Relaxed structures: Ag15In4Sb

One point defect at a time was put into Ag15In4Sb: Ag vacancy (site 4 of 6); In vacancy (site 2 of 2). The perfect cell has 40 atoms. Its lattice was held, and the atoms relaxed.

Ag15In4Sb (P4/mmm), relaxed in r2SCAN:
{"group": "P4/mmm", "cell": {"a": 4.191, "c": 21.124}, "sites": [["Ag", "1a", 0, 0, 0], ["Ag", "2e", 0, 0.5, 0.5], ["Ag", "2g", 0, 0, 0.2032], ["Ag", "2g", 0, 0, 0.401], ["Ag", "4i", 0, 0.5, 0.1043], ["Ag", "4i", 0, 0.5, 0.3023], ["In", "2h", 0.5, 0.5, 0.2029], ["In", "2h", 0.5, 0.5, 0.4012], ["Sb", "1c", 0.5, 0.5, 0]]}

Ag15In4Sb (P4/mmm), relaxed in PBEsol:
{"group": "P4/mmm", "cell": {"a": 4.138, "c": 20.92}, "sites": [["Ag", "1a", 0, 0, 0], ["Ag", "2e", 0, 0.5, 0.5], ["Ag", "2g", 0, 0, 0.203], ["Ag", "2g", 0, 0, 0.4009], ["Ag", "4i", 0, 0.5, 0.1037], ["Ag", "4i", 0, 0.5, 0.302], ["In", "2h", 0.5, 0.5, 0.2024], ["In", "2h", 0.5, 0.5, 0.4011], ["Sb", "1c", 0.5, 0.5, 0]]}

Ag15In4Sb (P4/mmm), relaxed in r2SCAN+D4:
{"group": "P4/mmm", "cell": {"a": 4.17, "c": 21.018}, "sites": [["Ag", "1a", 0, 0, 0], ["Ag", "2e", 0, 0.5, 0.5], ["Ag", "2g", 0, 0, 0.203], ["Ag", "2g", 0, 0, 0.401], ["Ag", "4i", 0, 0.5, 0.1041], ["Ag", "4i", 0, 0.5, 0.3022], ["In", "2h", 0.5, 0.5, 0.2028], ["In", "2h", 0.5, 0.5, 0.4012], ["Sb", "1c", 0.5, 0.5, 0]]}

A neutral Ag vacancy (site 4 of 6) in Ag15In4Sb (P4/mmm), 40-atom cell, relaxed in r2SCAN:
{"group": "I4mm", "cell": {"a": 5.927, "c": 42.248}, "sites": [["Ag", "2a", 0, 0, 0], ["Ag", "2a", 0, 0, 0.1025], ["Ag", "2a", 0, 0, 0.2984], ["Ag", "2a", 0, 0, 0.3986], ["Ag", "2a", 0, 0, 0.5006], ["Ag", "2a", 0, 0, 0.6012], ["Ag", "2a", 0, 0, 0.7004], ["Ag", "2a", 0, 0, 0.8], ["Ag", "2a", 0, 0, 0.898], ["Ag", "8c", 0.2486, 0.2486, 0.1518], ["Ag", "8c", 0.2488, 0.2488, 0.3487], ["Ag", "8c", 0.2488, 0.2488, 0.2493], ["Ag", "8c", 0.2489, 0.2489, 0.0524], ["Ag", "8c", 0.25, 0.25, 0.9479], ["In", "4b", 0, 0.5, 0.1019], ["In", "4b", 0, 0.5, 0.2006], ["In", "4b", 0, 0.5, 0.2989], ["In", "4b", 0, 0.5, 0.3986], ["Sb", "4b", 0, 0.5, 0]]}

A neutral Ag vacancy (site 4 of 6) in Ag15In4Sb (P4/mmm), 40-atom cell, relaxed in PBEsol:
{"group": "I4mm", "cell": {"a": 5.852, "c": 41.84}, "sites": [["Ag", "2a", 0, 0, 0], ["Ag", "2a", 0, 0, 0.1024], ["Ag", "2a", 0, 0, 0.2985], ["Ag", "2a", 0, 0, 0.3986], ["Ag", "2a", 0, 0, 0.5005], ["Ag", "2a", 0, 0, 0.6011], ["Ag", "2a", 0, 0, 0.7004], ["Ag", "2a", 0, 0, 0.8], ["Ag", "2a", 0, 0, 0.898], ["Ag", "8c", 0.2488, 0.2488, 0.3488], ["Ag", "8c", 0.2489, 0.2489, 0.1516], ["Ag", "8c", 0.249, 0.249, 0.0521], ["Ag", "8c", 0.2491, 0.2491, 0.2494], ["Ag", "8c", 0.2499, 0.2499, 0.9481], ["In", "4b", 0, 0.5, 0.1016], ["In", "4b", 0, 0.5, 0.2006], ["In", "4b", 0, 0.5, 0.299], ["In", "4b", 0, 0.5, 0.3988], ["Sb", "4b", 0, 0.5, 0]]}

A neutral Ag vacancy (site 4 of 6) in Ag15In4Sb (P4/mmm), 40-atom cell, relaxed in r2SCAN+D4:
{"group": "I4mm", "cell": {"a": 5.897, "c": 42.035}, "sites": [["Ag", "2a", 0, 0, 0], ["Ag", "2a", 0, 0, 0.1024], ["Ag", "2a", 0, 0, 0.2985], ["Ag", "2a", 0, 0, 0.3986], ["Ag", "2a", 0, 0, 0.5005], ["Ag", "2a", 0, 0, 0.6013], ["Ag", "2a", 0, 0, 0.7004], ["Ag", "2a", 0, 0, 0.7999], ["Ag", "2a", 0, 0, 0.8981], ["Ag", "8c", 0.2482, 0.2482, 0.1518], ["Ag", "8c", 0.2484, 0.2484, 0.2492], ["Ag", "8c", 0.2489, 0.2489, 0.3487], ["Ag", "8c", 0.2491, 0.2491, 0.0523], ["Ag", "8c", 0.25, 0.25, 0.948], ["In", "4b", 0, 0.5, 0.1019], ["In", "4b", 0, 0.5, 0.2006], ["In", "4b", 0, 0.5, 0.2989], ["In", "4b", 0, 0.5, 0.3986], ["Sb", "4b", 0, 0.5, 0]]}

A neutral In vacancy (site 2 of 2) in Ag15In4Sb (P4/mmm), 40-atom cell, relaxed in r2SCAN:
{"group": "I4mm", "cell": {"a": 5.927, "c": 42.248}, "sites": [["Ag", "4b", 0, 0.5, 0.0004], ["Ag", "4b", 0, 0.5, 0.1029], ["Ag", "4b", 0, 0.5, 0.2005], ["Ag", "4b", 0, 0.5, 0.2982], ["Ag", "4b", 0, 0.5, 0.398], ["Ag", "8c", 0.2462, 0.2462, 0.2481], ["Ag", "8c", 0.2465, 0.2465, 0.1529], ["Ag", "8c", 0.2486, 0.2486, 0.0532], ["Ag", "8c", 0.2486, 0.2486, 0.3479], ["Ag", "8c", 0.2499, 0.2499, 0.9479], ["In", "2a", 0, 0, 0.1034], ["In", "2a", 0, 0, 0.2973], ["In", "2a", 0, 0, 0.3985], ["In", "2a", 0, 0, 0.6024], ["In", "2a", 0, 0, 0.7007], ["In", "2a", 0, 0, 0.7982], ["In", "2a", 0, 0, 0.8977], ["Sb", "2a", 0, 0, 0.0003], ["Sb", "2a", 0, 0, 0.5013]]}

A neutral In vacancy (site 2 of 2) in Ag15In4Sb (P4/mmm), 40-atom cell, relaxed in PBEsol:
{"group": "I4mm", "cell": {"a": 5.852, "c": 41.84}, "sites": [["Ag", "4b", 0, 0.5, 0.0004], ["Ag", "4b", 0, 0.5, 0.1029], ["Ag", "4b", 0, 0.5, 0.2004], ["Ag", "4b", 0, 0.5, 0.2981], ["Ag", "4b", 0, 0.5, 0.3981], ["Ag", "8c", 0.2461, 0.2461, 0.2481], ["Ag", "8c", 0.2464, 0.2464, 0.1527], ["Ag", "8c", 0.249, 0.249, 0.0529], ["Ag", "8c", 0.2491, 0.2491, 0.348], ["Ag", "8c", 0.2499, 0.2499, 0.9482], ["In", "2a", 0, 0, 0.1031], ["In", "2a", 0, 0, 0.2976], ["In", "2a", 0, 0, 0.3986], ["In", "2a", 0, 0, 0.6024], ["In", "2a", 0, 0, 0.7005], ["In", "2a", 0, 0, 0.7981], ["In", "2a", 0, 0, 0.8981], ["Sb", "2a", 0, 0, 0.0004], ["Sb", "2a", 0, 0, 0.501]]}

A neutral In vacancy (site 2 of 2) in Ag15In4Sb (P4/mmm), 40-atom cell, relaxed in r2SCAN+D4:
{"group": "I4mm", "cell": {"a": 5.897, "c": 42.035}, "sites": [["Ag", "4b", 0, 0.5, 0.0004], ["Ag", "4b", 0, 0.5, 0.1029], ["Ag", "4b", 0, 0.5, 0.2005], ["Ag", "4b", 0, 0.5, 0.2981], ["Ag", "4b", 0, 0.5, 0.3981], ["Ag", "8c", 0.2458, 0.2458, 0.2481], ["Ag", "8c", 0.2462, 0.2462, 0.1529], ["Ag", "8c", 0.2487, 0.2487, 0.0531], ["Ag", "8c", 0.2488, 0.2488, 0.3479], ["Ag", "8c", 0.2499, 0.2499, 0.948], ["In", "2a", 0, 0, 0.1034], ["In", "2a", 0, 0, 0.2974], ["In", "2a", 0, 0, 0.3985], ["In", "2a", 0, 0, 0.6025], ["In", "2a", 0, 0, 0.7007], ["In", "2a", 0, 0, 0.7981], ["In", "2a", 0, 0, 0.8978], ["Sb", "2a", 0, 0, 0.0003], ["Sb", "2a", 0, 0, 0.5012]]}
